Relaxed structures: Al4SnSiSe2

In Al4SnSiSe2, every Se atom was replaced by S or Te. Each began in the structure of Al4SnSiSe2, and the atoms and the lattice relaxed within its symmetry.

Al4SnSiSe2 (I-4), relaxed in mBEEF (VASP):
{"group": "I-4", "cell": {"a": 5.829, "c": 11.785}, "sites": [["Al", "8g", 0.2358, 0.2437, 0.8801], ["Se", "2b", 0, 0, 0.5], ["Se", "2d", 0, 0.5, 0.75], ["Si", "2a", 0, 0, 0], ["Sn", "2c", 0, 0.5, 0.25]]}

Al4SnSiS2 (I-4), relaxed in PBEsol (VASP):
{"group": "I-4", "cell": {"a": 5.66, "c": 11.471}, "sites": [["Al", "8g", 0.2363, 0.2633, 0.8801], ["S", "2b", 0, 0, 0.5], ["S", "2d", 0, 0.5, 0.75], ["Si", "2a", 0, 0, 0], ["Sn", "2c", 0, 0.5, 0.25]]}

Al4SnSiS2 (I-4), relaxed in mBEEF (VASP):
{"group": "I-4", "cell": {"a": 5.669, "c": 11.496}, "sites": [["Al", "8g", 0.2362, 0.2607, 0.8801], ["S", "2b", 0, 0, 0.5], ["S", "2d", 0, 0.5, 0.75], ["Si", "2a", 0, 0, 0], ["Sn", "2c", 0, 0.5, 0.25]]}

Al4SnSiTe2 (I-4), relaxed in mBEEF (VASP):
{"group": "I-4", "cell": {"a": 6.073, "c": 12.208}, "sites": [["Al", "8g", 0.2195, 0.7647, 0.1199], ["Si", "2a", 0, 0, 0], ["Sn", "2c", 0, 0.5, 0.25], ["Te", "2b", 0, 0, 0.5], ["Te", "2d", 0, 0.5, 0.75]]}

Al4SnSiTe2 (I-4), held on the lattice of Al4SnSiSe2, relaxed in HSE06 (VASP):
{"group": "I-4", "cell": {"a": 5.829, "c": 11.797}, "sites": [["Al", "8g", 0.2216, 0.7644, 0.1197], ["Si", "2a", 0, 0, 0], ["Sn", "2c", 0, 0.5, 0.25], ["Te", "2b", 0, 0, 0.5], ["Te", "2d", 0, 0.5, 0.75]]}

Al4SnSiTe2 (I-4), held on the lattice of Al4SnSiSe2, relaxed in PBEsol (VASP):
{"group": "I-4", "cell": {"a": 5.822, "c": 11.773}, "sites": [["Al", "8g", 0.2216, 0.7642, 0.1198], ["Si", "2a", 0, 0, 0], ["Sn", "2c", 0, 0.5, 0.25], ["Te", "2b", 0, 0, 0.5], ["Te", "2d", 0, 0.5, 0.75]]}

Al4SnSiTe2 (I-4), held on the lattice of Al4SnSiSe2, relaxed in mBEEF (VASP):
{"group": "I-4", "cell": {"a": 5.829, "c": 11.785}, "sites": [["Al", "8g", 0.2223, 0.7647, 0.1196], ["Si", "2a", 0, 0, 0], ["Sn", "2c", 0, 0.5, 0.25], ["Te", "2b", 0, 0, 0.5], ["Te", "2d", 0, 0.5, 0.75]]}
